Crystal record: K2TeSe3 (Cc)

K2TeSe3 was modelled from Ag2TeS3 (Cc) by replacing Ag by K, then replacing S by Se.

How was it computed?
We optimised the atoms and lattice with plane-wave PBEsol, keeping the symmetry. We then ran the hybrid HSE06 on the result. For comparison we relaxed it with the machine-learned potential MACE-MPA-0.

Computing times, on virtual CPUs of a shared AMD EPYC server
Method | k-points | One run
PBEsol | 4×4×4 | 2 min on 1 CPU
r2SCAN | 4×4×4 | 2.1 min on 1 CPU
HSE06 | 3×3×2 | 2.1 min on 2 CPUs
HISS | 3×3×2 | 2.1 min on 2 CPUs
MACE-MPA-0 | n/a | under 1 s on 1 CPU
One run is the wall time to compute the 12-atom cell from scratch, at fixed geometry with those k-points, plus any analysis of its bands, orbitals and charges, which differs between methods.

Spin-orbit coupling is left out of the properties listed below, though the crystal holds Te.

Where are the atoms?
data_K2TeSe3
_symmetry_space_group_name_H-M 'Cc'
_symmetry_Int_Tables_number 9
_cell_length_a 7.859
_cell_length_b 13.722
_cell_length_c 7.766
_cell_angle_alpha 90
_cell_angle_beta 107.52
_cell_angle_gamma 90
loop_
_atom_site_label
_atom_site_fract_x
_atom_site_fract_y
_atom_site_fract_z
Se1 0.2164 0.2833 0.1428
Se2 0.2204 0.569 0.1976
Se3 0.2903 0.0771 0.6793
K1 0.0061 0.0873 0.9443
K2 0.0157 0.2491 0.4421
Te1 0.0296 0.4325 0.0168

K has 6 Se at 3.21 to 3.53 Å; Te has 3 Se at 2.54 to 2.56 Å.

What does the calculation predict?
Property | PBEsol | HSE06 | MACE-MPA-0
Band gap (eV) | 1.87 | 2.65 | n/a
Formation energy (eV/atom) | −0.670 | n/a | −0.715
Volume per atom (Å³) | 33.27 | n/a | 36.49
Mean static permittivity | 10.2 | n/a | n/a
Bulk modulus (GPa) | 14 | n/a | 10

In PBEsol the valence edge is mainly Se p; the conduction edge is mainly Se p and Te p. r2SCAN in a DFT program disagrees on the mean static permittivity, giving 7.0.

What is known of its stability?
At 0 K, PBEsol finds no imaginary vibration at the zone centre.